Relaxed structures: Ag2PbGeS4

The amount of Br in Ag2PbGeS4 was varied, by putting it in place of one S atom (site 3 of 3) in cells of 48 and 16 atoms. In each cell the atoms and the lattice relaxed.

Ag2PbGeS4 (Ama2), relaxed in HSE06:
{"group": "Ama2", "cell": {"a": 10.201, "b": 10.455, "c": 7.027}, "sites": [["Ag", "8c", 0.0981, 0.3744, 0.4927], ["Ge", "4b", 0.25, 0.1951, 0.0574], ["Pb", "4a", 0, 0, 0.5045], ["S", "4b", 0.25, 0.0344, 0.8518], ["S", "4b", 0.25, 0.3759, 0.8944], ["S", "8c", 0.069, 0.1919, 0.236]]}

Ag2PbGeS4 (Ama2), relaxed in HISS:
{"group": "Ama2", "cell": {"a": 10.186, "b": 10.428, "c": 6.965}, "sites": [["Ag", "8c", 0.0998, 0.3724, 0.4934], ["Ge", "4b", 0.25, 0.1945, 0.056], ["Pb", "4a", 0, 0, 0.5054], ["S", "4b", 0.25, 0.035, 0.8503], ["S", "4b", 0.25, 0.3752, 0.8947], ["S", "8c", 0.0709, 0.1904, 0.2362]]}

Br substituting for S (site 3 of 3) in Ag2PbGeS4 (Ama2), 4.17% Br, relaxed in r2SCAN:
48
Lattice="10.3051 -0.1014 0.0408 -0.1043 10.4029 -0.0403 0.0928 -5.2406 10.3803" pbc="T T T"
Pb 5.087 5.153 0.087
Ag 4.252 1.146 0.298
Ag 5.925 9.167 0.476
S 7.732 3.887 0.804
S 2.554 6.285 0.969
S 7.829 0.345 1.135
S 2.585 -0.432 1.204
S 9.454 7.227 1.637
S 0.788 3.011 1.676
S 4.486 3.159 1.984
S 5.757 7.088 2.019
Ge 2.528 3.123 3.079
Ag 8.861 3.463 3.111
Ge 7.736 7.18 3.063
Pb 10.267 -0.128 3.178
Ag 1.344 6.799 3.171
Pb 5.091 -0.014 3.515
Ag 6.021 3.931 3.805
Ag 4.194 6.338 3.861
S 2.556 1.196 4.19
S 7.826 -1.339 4.271
S 7.823 5.486 4.487
S 2.414 4.751 4.561
S 9.473 1.955 5.117
S 0.852 -2.06 5.156
S 4.53 -1.986 5.461
S 5.797 1.935 5.466
Ag 1.247 1.238 6.416
Ge 7.765 1.954 6.548
Pb 10.157 5.329 6.456
Ge 2.585 -2.07 6.572
Ag 9.014 -1.601 6.647
Pb 5.188 5.016 7.007
Ag 6.127 -1.269 7.251
Ag 4.221 1.16 7.263
S 2.475 6.42 7.643
S 7.779 3.89 7.673
S 2.432 -0.372 7.997
S 7.875 0.31 8.018
Br 0.725 3.282 8.33
S 9.596 -3.196 8.669
S 5.904 -3.314 8.89
S 4.639 3.099 8.94
Ag 1.55 -3.725 10.031
Ge 7.839 -3.26 10.025
Ge 2.672 2.98 10.134
Ag 8.715 3.435 10.056
Pb 0.086 -0.165 10.233

Br substituting for S (site 3 of 3) in Ag2PbGeS4 (Ama2), 4.17% Br, relaxed in PBEsol:
48
Lattice="10.1565 -0.0906 0.0137 -0.0934 10.2395 -0.033 0.0602 -5.1518 10.2128" pbc="T T T"
Ag 4.183 1.146 0.323
Ag 5.799 9.021 0.473
S 7.598 3.868 0.799
S 2.482 6.158 0.961
S 7.682 0.333 1.149
S 2.492 -0.388 1.174
S 0.719 2.951 1.632
S 9.347 7.12 1.583
S 4.444 3.131 1.922
S 5.618 6.981 1.964
Pb 0.013 0.003 3.026
Ge 2.48 3.078 3.012
Ge 7.61 7.093 2.993
Ag 8.752 3.469 3.052
Ag 1.297 6.649 3.143
Pb 5.098 -0.006 3.377
Ag 5.91 3.861 3.758
Ag 4.155 6.246 3.833
S 2.536 1.145 4.122
S 7.699 -1.266 4.213
S 7.69 5.39 4.428
S 2.377 4.704 4.518
S 0.785 -2.022 5.048
S 9.39 1.979 5.028
S 4.494 -1.941 5.348
S 5.686 1.908 5.372
Ag 1.26 1.211 6.297
Pb 10.004 5.197 6.276
Ge 2.538 -2.041 6.447
Ge 7.665 1.949 6.448
Ag 8.872 -1.583 6.524
Pb 5.095 5 6.776
Ag 6.017 -1.243 7.15
Ag 4.167 1.144 7.167
S 2.441 6.281 7.534
S 7.667 3.875 7.592
S 2.385 -0.346 7.896
S 7.765 0.279 7.909
Br 0.685 3.176 8.27
S 9.459 -3.149 8.499
S 5.732 -3.24 8.729
S 4.575 3.103 8.734
Ge 7.68 -3.193 9.844
Ag 1.463 -3.704 9.859
Ag 8.554 3.435 9.931
Pb 0.024 -0.155 9.987
Ge 2.625 2.933 9.952
Pb 5.075 -0.074 10.194

Br substituting for S (site 3 of 3) in Ag2PbGeS4 (Ama2), 4.17% Br, relaxed in HSE06:
48
Lattice="10.3742 -0.105 0.0435 -0.1075 10.5115 -0.0405 0.097 -5.2951 10.4792" pbc="T T T"
Pb 5.068 5.245 0.16
Ag 4.357 1.239 0.274
Ag 5.988 9.2 0.57
S 7.787 3.867 0.811
S 2.594 6.415 0.945
S 7.912 0.288 1.099
S 2.705 -0.356 1.187
S 9.486 7.255 1.629
S 0.81 3.094 1.701
S 4.497 3.23 2.022
S 5.799 7.114 2.067
Ge 2.535 3.218 3.107
Ag 1.236 6.829 3.147
Ge 7.792 7.177 3.083
Pb 10.098 -0.199 3.248
Ag 9.07 3.56 3.173
Pb 4.929 0.099 3.584
Ag 6.11 3.931 3.815
Ag 4.179 6.519 3.912
S 2.528 1.307 4.238
S 7.856 -1.454 4.293
S 2.415 4.891 4.539
S 7.934 5.478 4.486
S 9.449 1.852 5.126
S 0.83 -2.106 5.222
S 4.488 -1.92 5.486
S 5.791 1.989 5.549
Ag 1.12 1.26 6.465
Pb 0.046 5.62 6.514
Ge 2.568 -2.034 6.627
Ge 7.77 1.9 6.59
Ag 9.197 -1.551 6.776
Pb 5.375 4.909 7.164
Ag 6.158 -1.419 7.284
Ag 4.203 1.214 7.352
S 7.884 3.831 7.709
S 2.497 6.571 7.701
S 2.382 -0.314 8.009
S 7.866 0.23 8.027
Br 0.813 3.401 8.354
S 9.733 -3.221 8.834
S 6.047 -3.434 8.946
S 4.714 3.074 9.103
Ge 7.944 -3.323 10.135
Ag 8.842 3.481 10.11
Ag 1.546 -3.846 10.178
Ge 2.723 3.071 10.249
Pb 10.407 -0.329 10.405

Br substituting for S (site 3 of 3) in Ag2PbGeS4 (Ama2), 12.5% Br, spin-polarized, relaxed in r2SCAN:
16
Lattice="-0.2422 5.1692 -3.491 0.0141 -5.242 -3.5964 -10.4818 0.2495 -0.3347" pbc="T T T"
S -2.663 0.445 -6.28
S -7.903 -0.3 -5.828
S -6.048 3.388 -4.962
Ag -8.562 -3.915 -4.161
Ge -2.639 -3.069 -4.231
Ag -2.058 3.467 -4.2
Pb -0.346 0.109 -4.013
Ge -8.04 3.354 -3.827
Pb -5.448 0.153 -3.423
Ag -5.942 -3.8 -3.028
S -2.668 -1.169 -3.012
Ag -4.595 4.174 -3.043
S -8.086 1.275 -2.925
Br -9.767 -2.016 -2.716
S -1.082 2.287 -2.21
S -4.726 2.108 -1.517

Br substituting for S (site 3 of 3) in Ag2PbGeS4 (Ama2), 12.5% Br, spin-polarized, relaxed in PBEsol:
16
Lattice="-0.2707 5.1102 -3.4026 0.0464 -5.2222 -3.5667 -10.1822 0.3143 -0.3326" pbc="T T T"
S -2.614 0.414 -6.127
S -7.669 -0.298 -5.672
Ag -8.266 -4.02 -4.163
Ge -2.52 -3.015 -4.163
Pb -0.26 0.114 -4.022
Ag -2.04 3.499 -4.048
Ge -7.961 3.389 -3.789
Pb -5.219 0.19 -3.428
Ag -5.736 -3.712 -2.935
S -2.566 -1.134 -2.9
S -7.907 1.255 -2.924
Ag -4.583 4.167 -2.921
Br -9.425 -2.088 -2.766
S -0.987 2.327 -2.174
S -5.658 -1.702 -1.477
S -4.646 2.126 -1.472

Br substituting for S (site 3 of 3) in Ag2PbGeS4 (Ama2), 12.5% Br, spin-polarized, relaxed in HSE06:
16
Lattice="-0.1186 5.24 -3.4944 -0.2155 -5.2541 -3.496 -11.4245 -0.1228 -0.4548" pbc="T T T"
S -3.146 0.181 -6.308
S -8.509 -0.257 -5.819
Ge -3.147 -3.402 -4.258
Ag -2.157 3.319 -4.23
Pb -0.911 -0.233 -4.07
Ag -9.406 -3.772 -3.933
Ge -8.386 3.327 -3.806
Pb -6.071 0.073 -3.451
Ag -4.877 3.954 -3.191
Ag -6.607 -3.949 -3.122
S -3.056 -1.508 -3.048
S -8.425 1.342 -2.766
Br -10.832 -2.001 -2.587
S -1.326 1.9 -2.297
S -4.998 1.921 -1.623
S -6.346 -1.92 -1.547

Br substituting for S (site 3 of 3) in Ag2PbGeS4 (Ama2), 12.5% Br, spin-polarized, relaxed in HISS:
16
Lattice="-0.1788 5.212 -3.5082 -0.154 -5.2071 -3.4868 -11.1628 0.0051 -0.4636" pbc="T T T"
S -3.037 0.289 -6.309
S -8.414 -0.215 -5.854
Ge -3.006 -3.287 -4.242
Ag -2.087 3.4 -4.239
Pb -0.812 -0.135 -4.076
Ag -9.247 -3.72 -3.975
Ge -8.293 3.327 -3.822
Pb -5.924 0.109 -3.445
Ag -4.803 3.976 -3.175
Ag -6.453 -3.855 -3.101
S -2.955 -1.4 -3.059
S -8.283 1.357 -2.798
Br -10.542 -1.853 -2.631
S -1.263 1.979 -2.281
S -4.901 1.945 -1.618
S -6.206 -1.84 -1.531
